Relaxed structures: Fe

In pure Fe, one Fe atom in 36 was replaced by Be or Sc. All runs used one cell of 36 atoms, in which the atoms and the lattice relaxed.

Be substituting for Fe in Fe (P63/mmc), 1 in 36, spin-polarized, relaxed in r2SCAN:
{"group": "P-6m2", "cell": {"a": 7.56, "c": 8.734}, "sites": [["Be", "1a", 0, 0, 0], ["Fe", "1b", 0, 0, 0.5], ["Fe", "1c", "1/3", "2/3", 0], ["Fe", "1d", "1/3", "2/3", 0.5], ["Fe", "1e", "2/3", "1/3", 0], ["Fe", "1f", "2/3", "1/3", 0.5], ["Fe", "6l", 0.327, 0.0011, 0], ["Fe", "6m", 0.0001, 0.3322, 0.5], ["Fe", "6n", 0.1082, 0.5541, 0.25], ["Fe", "6n", 0.1101, 0.2201, 0.2454], ["Fe", "6n", 0.4452, 0.2226, 0.2502]]}

Be substituting for Fe in Fe (P63/mmc), 1 in 36, spin-polarized, relaxed in PBEsol (doubtful):
{"group": "P-6m2", "cell": {"a": 7.278, "c": 7.716}, "sites": [["Be", "1a", 0, 0, 0], ["Fe", "1b", 0, 0, 0.5], ["Fe", "1c", "1/3", "2/3", 0], ["Fe", "1d", "1/3", "2/3", 0.5], ["Fe", "1e", "2/3", "1/3", 0], ["Fe", "1f", "2/3", "1/3", 0.5], ["Fe", "6l", 0.3358, 0.0012, 0], ["Fe", "6m", 0.0002, 0.3339, 0.5], ["Fe", "6n", 0.1104, 0.5552, 0.2499], ["Fe", "6n", 0.1108, 0.2216, 0.2506], ["Fe", "6n", 0.444, 0.222, 0.2509]]}

Sc substituting for Fe in Fe (P63/mmc), 1 in 36, spin-polarized, relaxed in r2SCAN:
{"group": "P-6m2", "cell": {"a": 7.653, "c": 8.809}, "sites": [["Fe", "1b", 0, 0, 0.5], ["Fe", "1c", "1/3", "2/3", 0], ["Fe", "1d", "1/3", "2/3", 0.5], ["Fe", "1e", "2/3", "1/3", 0], ["Fe", "1f", "2/3", "1/3", 0.5], ["Fe", "6l", 0.004, 0.3474, 0], ["Fe", "6m", 0.3362, 0.0044, 0.5], ["Fe", "6n", 0.1118, 0.5559, 0.2517], ["Fe", "6n", 0.1156, 0.2312, 0.255], ["Fe", "6n", 0.4417, 0.2209, 0.247], ["Sc", "1a", 0, 0, 0]]}

Sc substituting for Fe in Fe (P63/mmc), 1 in 36, spin-polarized, relaxed in PBEsol (doubtful):
{"group": "P-6m2", "cell": {"a": 7.34, "c": 7.799}, "sites": [["Fe", "1b", 0, 0, 0.5], ["Fe", "1c", "1/3", "2/3", 0], ["Fe", "1d", "1/3", "2/3", 0.5], ["Fe", "1e", "2/3", "1/3", 0], ["Fe", "1f", "2/3", "1/3", 0.5], ["Fe", "6l", 0.3431, 0, 0], ["Fe", "6m", 0.3376, 0.003, 0.5], ["Fe", "6n", 0.1093, 0.5547, 0.2512], ["Fe", "6n", 0.1151, 0.2303, 0.2619], ["Fe", "6n", 0.441, 0.2205, 0.2492], ["Sc", "1a", 0, 0, 0]]}
